Relaxed structures: SrTiO3

In SrTiO3, one Ti atom in 7 was replaced by Ni, Ga or Sb. All runs used one cell of 35 atoms, in which the atoms and the lattice relaxed.

Ni substituting for Ti in SrTiO3 (Pm-3m), 1 in 7, relaxed in r2SCAN (VASP):
{"group": "R-3", "cell": {"a": 14.552, "c": 6.74}, "sites": [["Ni", "3a", 0, 0, 0], ["O", "9d", 0, 0.5, 0.5], ["O", "18f", 0.023, 0.4047, 0.8298], ["O", "18f", 0.0232, 0.907, 0.8377], ["O", "18f", 0.0719, 0.214, 0.4993], ["Sr", "3b", 0, 0, 0.5], ["Sr", "18f", 0.0468, 0.8123, 0.1645], ["Ti", "18f", 0.0474, 0.8099, 0.6672]]}

Ni substituting for Ti in SrTiO3 (Pm-3m), 1 in 7, relaxed in PBEsol (Quantum ESPRESSO):
{"group": "R-3", "cell": {"a": 14.467, "c": 6.7}, "sites": [["Ni", "3a", 0, 0, 0], ["O", "9d", 0, 0.5, 0.5], ["O", "18f", 0.0229, 0.4046, 0.8293], ["O", "18f", 0.0231, 0.907, 0.8379], ["O", "18f", 0.072, 0.2139, 0.4992], ["Sr", "3b", 0, 0, 0.5], ["Sr", "18f", 0.0469, 0.8118, 0.165], ["Ti", "18f", 0.0472, 0.8101, 0.6681]]}

Ga substituting for Ti in SrTiO3 (Pm-3m), 1 in 7, relaxed in r2SCAN (VASP):
{"group": "R-3", "cell": {"a": 14.644, "c": 6.78}, "sites": [["Ga", "3a", 0, 0, 0], ["O", "9d", 0, 0.5, 0.5], ["O", "18f", 0.0234, 0.4041, 0.8337], ["O", "18f", 0.0238, 0.9038, 0.8316], ["O", "18f", 0.072, 0.215, 0.4997], ["Sr", "3b", 0, 0, 0.5], ["Sr", "18f", 0.0474, 0.8098, 0.1667], ["Ti", "18f", 0.0461, 0.8104, 0.671]]}

Ga substituting for Ti in SrTiO3 (Pm-3m), 1 in 7, relaxed in PBEsol (Quantum ESPRESSO):
{"group": "R-3", "cell": {"a": 14.565, "c": 6.744}, "sites": [["Ga", "3a", 0, 0, 0], ["O", "9d", 0, 0.5, 0.5], ["O", "18f", 0.0231, 0.4038, 0.8335], ["O", "18f", 0.0237, 0.9036, 0.8313], ["O", "18f", 0.0723, 0.2153, 0.4995], ["Sr", "3b", 0, 0, 0.5], ["Sr", "18f", 0.0474, 0.8096, 0.1669], ["Ti", "18f", 0.0462, 0.8103, 0.6708]]}

Sb substituting for Ti in SrTiO3 (Pm-3m), 1 in 7, relaxed in r2SCAN (VASP):
{"group": "R-3", "cell": {"a": 14.712, "c": 6.813}, "sites": [["O", "9d", 0, 0.5, 0.5], ["O", "18f", 0.0236, 0.4045, 0.833], ["O", "18f", 0.0236, 0.9049, 0.8336], ["O", "18f", 0.0715, 0.2147, 0.4995], ["Sb", "3a", 0, 0, 0], ["Sr", "3b", 0, 0, 0.5], ["Sr", "18f", 0.048, 0.8076, 0.1676], ["Ti", "18f", 0.0498, 0.8086, 0.6608]]}

Sb substituting for Ti in SrTiO3 (Pm-3m), 1 in 7, relaxed in PBEsol (Quantum ESPRESSO):
{"group": "R-3", "cell": {"a": 14.642, "c": 6.781}, "sites": [["O", "9d", 0, 0.5, 0.5], ["O", "18f", 0.0235, 0.4042, 0.8333], ["O", "18f", 0.0235, 0.9042, 0.8323], ["O", "18f", 0.0716, 0.2151, 0.4993], ["Sb", "3a", 0, 0, 0], ["Sr", "3b", 0, 0, 0.5], ["Sr", "18f", 0.0481, 0.8072, 0.1679], ["Ti", "18f", 0.0501, 0.8085, 0.6603]]}
